Computed properties of BaSrIr2 (Pmc21)

This crystal was derived from BaIr (R-3m) by relaxing it anew from a structure of space group Pnma, then replacing 50% of the Ba by Sr in an ordered pattern.

How was it computed?
VASP relaxed the cell in r2SCAN, with PBE PAW potentials (Sr_sv, Ba_sv_GW, Ir), a 520 eV cutoff, Gaussian smearing of 0.1 eV. A copy was also relaxed with PBEsol (VASP) and the machine-learned potential PET-OMat-S.

Computing times, on virtual CPUs of a shared Intel Xeon server
Method | k-points | One run
r2SCAN (VASP) | 4×9×7 | not given
r2SCAN (GPAW) | 4×9×7 | 4.5 min on 8 CPUs
PBEsol (VASP) | 4×9×7 | not given
LAK (VASP) | 4×9×7 | not given
PET-OMat-S | n/a | under 1 s on 1 CPU
One run is the wall time to compute the 8-atom cell from scratch, at fixed geometry with those k-points, plus any analysis of its bands, orbitals and charges, which differs between methods.

The density of states is a broadened average over interpolated bands, and can be 20% or more from the value at the Fermi level itself.

Where are the atoms?
data_BaSrIr2
_symmetry_space_group_name_H-M 'Pmc21'
_symmetry_Int_Tables_number 26
_cell_length_a 4.576
_cell_length_b 5.795
_cell_length_c 8.854
_cell_angle_alpha 90
_cell_angle_beta 90
_cell_angle_gamma 90
loop_
_atom_site_label
_atom_site_fract_x
_atom_site_fract_y
_atom_site_fract_z
Sr1 0 0.1754 0.679
Ba1 0.5 0.3239 0.3238
Ir1 0 0.2965 0.0184
Ir2 0.5 0.1809 0.9788

What does the calculation predict?
Formation energy (eV/atom): r2SCAN gives −0.322, PBEsol gives −0.153, PET-OMat-S gives −0.224
Volume per atom (Å³): r2SCAN gives 29.35, PBEsol gives 28.32, PET-OMat-S gives 30.10
Bulk modulus (GPa): PET-OMat-S gives 54
Density of states within 0.4 eV of E_F (states/eV per atom): r2SCAN gives 0.49, PBEsol gives 0.56

It has no band gap in r2SCAN, and the states at the Fermi level are mainly Ir d.

What is known of its stability?
At 0 K, PET-OMat-S finds no imaginary vibration in a supercell of 64 atoms. Its r2SCAN energy of mixing from BaIr and SrIr in the Pnma structure is +7 meV/atom.